Relaxed structures: AuAgSn4

In AuAgSn4, every Ag atom was replaced by Ni, Pd or In. Each began in the structure of AuAgSn4, and the atoms and the lattice relaxed within its symmetry.

AuAgSn4 (I-4m2), unstable to distortion according to a learned potential, relaxed in r2SCAN (VASP):
{"group": "I-4m2", "cell": {"a": 5.714, "c": 8.915}, "sites": [["Ag", "2a", 0, 0, 0], ["Au", "2d", 0, 0.5, 0.75], ["Sn", "4e", 0, 0, 0.3158], ["Sn", "4f", 0, 0.5, 0.0634]]}

AuAgSn4 (I-4m2), unstable to distortion according to a learned potential, relaxed in PBEsol (VASP):
{"group": "I-4m2", "cell": {"a": 5.645, "c": 8.866}, "sites": [["Ag", "2a", 0, 0, 0], ["Au", "2d", 0, 0.5, 0.75], ["Sn", "4e", 0, 0, 0.315], ["Sn", "4f", 0, 0.5, 0.0635]]}

AuAgSn4 (I-4m2), unstable to distortion according to a learned potential, relaxed in BEEF-vdW (VASP):
{"group": "I-4m2", "cell": {"a": 5.845, "c": 9.156}, "sites": [["Ag", "2a", 0, 0, 0], ["Au", "2d", 0, 0.5, 0.75], ["Sn", "4e", 0, 0, 0.3165], ["Sn", "4f", 0, 0.5, 0.0635]]}

AuNiSn4 (I-4m2), unstable to distortion according to a learned potential, relaxed in PBEsol (VASP):
{"group": "I-4m2", "cell": {"a": 5.481, "c": 8.78}, "sites": [["Au", "2d", 0, 0.5, 0.75], ["Ni", "2a", 0, 0, 0], ["Sn", "4e", 0, 0, 0.2934], ["Sn", "4f", 0, 0.5, 0.0598]]}

AuNiSn4 (I-4m2), unstable to distortion according to a learned potential, relaxed in BEEF-vdW (VASP):
{"group": "I-4m2", "cell": {"a": 5.641, "c": 9.057}, "sites": [["Au", "2d", 0, 0.5, 0.75], ["Ni", "2a", 0, 0, 0], ["Sn", "4e", 0, 0, 0.2913], ["Sn", "4f", 0, 0.5, 0.0596]]}

AuPdSn4 (I-4m2), unstable to distortion according to a learned potential, relaxed in PBEsol (VASP):
{"group": "I-4m2", "cell": {"a": 5.55, "c": 8.818}, "sites": [["Au", "2d", 0, 0.5, 0.75], ["Pd", "2a", 0, 0, 0], ["Sn", "4e", 0, 0, 0.3063], ["Sn", "4f", 0, 0.5, 0.0609]]}

AuPdSn4 (I-4m2), unstable to distortion according to a learned potential, relaxed in BEEF-vdW (VASP):
{"group": "I-4m2", "cell": {"a": 5.716, "c": 9.102}, "sites": [["Au", "2d", 0, 0.5, 0.75], ["Pd", "2a", 0, 0, 0], ["Sn", "4e", 0, 0, 0.3051], ["Sn", "4f", 0, 0.5, 0.0603]]}

AuInSn4 (I-4m2), unstable to distortion according to a learned potential, relaxed in PBEsol (VASP):
{"group": "I-4m2", "cell": {"a": 5.702, "c": 9.253}, "sites": [["Au", "2d", 0, 0.5, 0.75], ["In", "2a", 0, 0, 0], ["Sn", "4e", 0, 0, 0.3274], ["Sn", "4f", 0, 0.5, 0.0593]]}

AuInSn4 (I-4m2), unstable to distortion according to a learned potential, relaxed in BEEF-vdW (VASP):
{"group": "I-4m2", "cell": {"a": 5.901, "c": 9.611}, "sites": [["Au", "2d", 0, 0.5, 0.75], ["In", "2a", 0, 0, 0], ["Sn", "4e", 0, 0, 0.3323], ["Sn", "4f", 0, 0.5, 0.0542]]}

AuInSn4 (I-4m2), held on the lattice of AuAgSn4, relaxed in r2SCAN (VASP):
{"group": "I-4m2", "cell": {"a": 5.714, "c": 8.917}, "sites": [["Au", "2d", 0, 0.5, 0.75], ["In", "2a", 0, 0, 0], ["Sn", "4e", 0, 0, 0.3279], ["Sn", "4f", 0, 0.5, 0.0674]]}

AuInSn4 (I-4m2), held on the lattice of AuAgSn4, relaxed in PBEsol (VASP):
{"group": "I-4m2", "cell": {"a": 5.645, "c": 8.866}, "sites": [["Au", "2d", 0, 0.5, 0.75], ["In", "2a", 0, 0, 0], ["Sn", "4e", 0, 0, 0.327], ["Sn", "4f", 0, 0.5, 0.0677]]}

AuInSn4 (I-4m2), held on the lattice of AuAgSn4, relaxed in BEEF-vdW (VASP):
{"group": "I-4m2", "cell": {"a": 5.844, "c": 9.157}, "sites": [["Au", "2d", 0, 0.5, 0.75], ["In", "2a", 0, 0, 0], ["Sn", "4e", 0, 0, 0.3287], ["Sn", "4f", 0, 0.5, 0.0674]]}
